Monoclinic Mg2Cd5STe6 from first principles

The starting structure is that of CdTe (F-43m), with 1/7 of the Te replaced by S and 2/7 of the Cd replaced by Mg in one ordered arrangement.

Method
r2SCAN: meta-GGA DFT (VASP), gave the structure
HSE06: hybrid DFT (VASP), at the r2SCAN geometry
PBEsol: plane-wave DFT (GPAW), relaxed for itself

Computing times, on virtual CPUs of a shared Intel Xeon server
Method | k-points | One run
r2SCAN (VASP) | 6×4×6 | not given
PBEsol (GPAW) | 6×4×6 | 8.4 min on 8 CPUs
MS-PBEl (VASP) | 6×4×6 | not given
GLLB-SC (GPAW) | 6×4×6 | 7.7 min on 6 CPUs
HSE06 (VASP) | 3×2×3 | not given
One run is the wall time to compute the 14-atom cell from scratch, at fixed geometry with those k-points, plus any analysis of its bands, orbitals and charges, which differs between methods.

Spin-orbit coupling is left out of the properties listed below, though the crystal holds Te. The formation energy's elemental references include the S8 molecule.

Properties
Property | r2SCAN | HSE06 | PBEsol
Band gap (eV) | 1.38 | 1.76 | 0.89
Formation energy (eV/atom) | −0.736 | n/a | −0.540
Volume per atom (Å³) | 33.14 | n/a | 32.11
Harmonic-mean electron mass (m_e) | 0.143 | n/a | 0.103
Harmonic-mean hole mass (m_e) | 0.46 | n/a | 0.41

In r2SCAN the gap is nearly direct; the valence edge is mainly Te p; the conduction edge is mainly Cd s and Te s.

Stability
At 0 K, the machine-learned potential PET-OMAD-S finds no imaginary vibration in a supercell of 56 atoms.

Structure
The crystal is monoclinic (Cm). Its primitive cell in extended XYZ format, in Å:
14
Lattice="-4.553 0 0 0 -1.2443 -6.2672 2.2765 -15.0155 6.2678" pbc="T T T"
Mg -2.276 -2.565 -2.669
Mg 0 -8.998 1.837
S -2.276 -0.369 -1.58
Cd 0 -0.102 -0.254
Cd 0 -4.404 0.942
Cd -2.276 -7.229 -1.753
Cd -2.276 -11.809 -0.85
Cd 0 -13.649 2.78
Te 0 -3.03 -4.231
Te -2.276 -4.601 -0.726
Te 0 -7.669 -3.362
Te -2.276 -9.223 0.274
Te 0 -10.984 3.792
Te -2.276 -13.862 1.103